Relaxed structures: WN

Films of WN with (10-10) faces were cut to different thicknesses. Each has the bulk's composition, and bare surfaces. The in-plane lattice was held at the bulk's, and all atoms relaxed.

The (10-10) surface of WN (P63mc), 5.1 Å film, relaxed in PBE (VASP):
8
Lattice="2.9185 0 0 0 6.4569 0 0 0 16.3681" pbc="T T F"
N 0 1.07 6.448
N 1.459 4.299 6.448
W 0 2.901 7.023
W 1.459 6.129 7.023
W 1.459 2.901 9.345
W 0 6.129 9.345
N 1.459 1.07 9.92
N 0 4.298 9.92

The (10-10) surface of WN (P63mc), 5.1 Å film, relaxed in LDA (SIESTA):
8
Lattice="2.8725 0 0 0 6.3871 0 0 0 16.3681" pbc="T T F"
N 0 1.053 6.468
N 1.436 4.247 6.468
W 0 2.875 7.031
W 1.436 6.068 7.031
W 1.436 2.875 9.337
W 0 6.068 9.337
N 1.436 1.053 9.9
N 0 4.247 9.9

The (10-10) surface of WN (P63mc), 7.6 Å film, relaxed in PBE (VASP):
12
Lattice="2.9185 0 0 0 6.4569 0 0 0 18.8941" pbc="T T F"
N 1.459 4.155 6.457
W 1.459 6.069 6.7
N 0 1.077 7.119
W 0 3.048 7.416
W 0 6.255 8.981
N 0 4.223 9.076
N 1.459 0.994 9.818
W 1.459 3.026 9.913
W 1.459 6.277 11.478
N 1.459 4.305 11.775
W 0 2.841 12.194
N 0 0.927 12.437

The (10-10) surface of WN (P63mc), 7.6 Å film, relaxed in LDA (SIESTA):
12
Lattice="2.8725 0 0 0 6.3871 0 0 0 18.8941" pbc="T T F"
N 1.436 4.117 6.514
W 1.436 6.018 6.728
N 0 1.054 7.183
W 0 3.011 7.439
W 0 6.182 8.985
N 0 4.176 9.079
N 1.436 0.983 9.815
W 1.436 2.988 9.909
W 1.436 6.205 11.455
N 1.436 4.248 11.711
W 0 2.825 12.167
N 0 0.924 12.38

The (10-10) surface of WN (P63mc), 10.1 Å film, relaxed in PBE (VASP):
16
Lattice="2.9185 0 0 0 6.4569 0 0 0 21.4202" pbc="T T F"
N 0 1.412 6.325
N 1.459 4.57 6.478
W 1.459 0.044 6.869
W 0 3.207 7.119
N 0 4.005 9.026
W 0 5.994 9.137
W 1.459 2.548 9.581
N 1.459 0.56 10.184
N 1.459 3.789 11.236
W 1.459 5.777 11.839
W 0 2.765 12.283
N 0 0.777 12.394
W 0 6.435 14.301
W 1.459 3.272 14.551
N 1.459 1.342 14.943
N 0 4.641 15.095

The (10-10) surface of WN (P63mc), 10.1 Å film, relaxed in LDA (SIESTA):
16
Lattice="2.8725 0 0 0 6.3871 0 0 0 21.4202" pbc="T T F"
N 0 1.393 6.417
N 1.436 4.524 6.559
W 1.436 0.053 6.934
W 0 3.188 7.177
N 0 3.952 9.058
W 0 5.92 9.174
W 1.436 2.513 9.603
N 1.436 0.557 10.202
N 1.436 3.751 11.218
W 1.436 5.707 11.818
W 0 2.726 12.247
N 0 0.758 12.362
W 0 6.382 14.244
W 1.436 3.247 14.486
N 1.436 1.33 14.862
N 0 4.587 15.003
